Relaxed structures: PrBi2O4I

A uniaxial stress strained PrBi2O4I along [100]. Positive strain is tensile. The atoms and the rest of the lattice relaxed, so that the only stress is the imposed one.

PrBi2O4I (P4/mmm), -1% uniaxial strain along [100], spin-polarized, relaxed in PBEsol:
{"group": "Pmmm", "cell": {"a": 3.921, "b": 3.978, "c": 9.472}, "sites": [["Bi", "2t", 0.5, 0.5, 0.265], ["I", "1c", 0, 0, 0.5], ["O", "2r", 0, 0.5, 0.1492], ["O", "2s", 0.5, 0, 0.1514], ["Pr", "1a", 0, 0, 0]]}

PrBi2O4I (P4/mmm), -0.5% uniaxial strain along [100], spin-polarized, relaxed in PBEsol:
{"group": "Pmmm", "cell": {"a": 3.94, "b": 3.969, "c": 9.458}, "sites": [["Bi", "2t", 0.5, 0.5, 0.265], ["I", "1c", 0, 0, 0.5], ["O", "2r", 0, 0.5, 0.1498], ["O", "2s", 0.5, 0, 0.1508], ["Pr", "1a", 0, 0, 0]]}

PrBi2O4I (P4/mmm), +0.5% uniaxial strain along [100], spin-polarized, relaxed in PBEsol:
{"group": "Pmmm", "cell": {"a": 3.952, "b": 3.98, "c": 9.431}, "sites": [["Bi", "2t", 0.5, 0.5, 0.2649], ["I", "1c", 0, 0, 0.5], ["O", "2r", 0, 0.5, 0.1499], ["O", "2s", 0.5, 0, 0.1509], ["Pr", "1a", 0, 0, 0]]}

PrBi2O4I (P4/mmm), +1% uniaxial strain along [100], spin-polarized, relaxed in PBEsol:
{"group": "Pmmm", "cell": {"a": 3.943, "b": 4.0, "c": 9.417}, "sites": [["Bi", "2t", 0.5, 0.5, 0.2649], ["I", "1c", 0, 0, 0.5], ["O", "2r", 0, 0.5, 0.1494], ["O", "2s", 0.5, 0, 0.1515], ["Pr", "1a", 0, 0, 0]]}

PrBi2O4I (P4/mmm), +1% uniaxial strain along [100], other dimensions held, spin-polarized, relaxed in PBEsol:
{"group": "Pmmm", "cell": {"a": 3.96, "b": 4.0, "c": 9.444}, "sites": [["Bi", "2t", 0.5, 0.5, 0.2639], ["I", "1c", 0, 0, 0.5], ["O", "2r", 0, 0.5, 0.1493], ["O", "2s", 0.5, 0, 0.1507], ["Pr", "1a", 0, 0, 0]]}
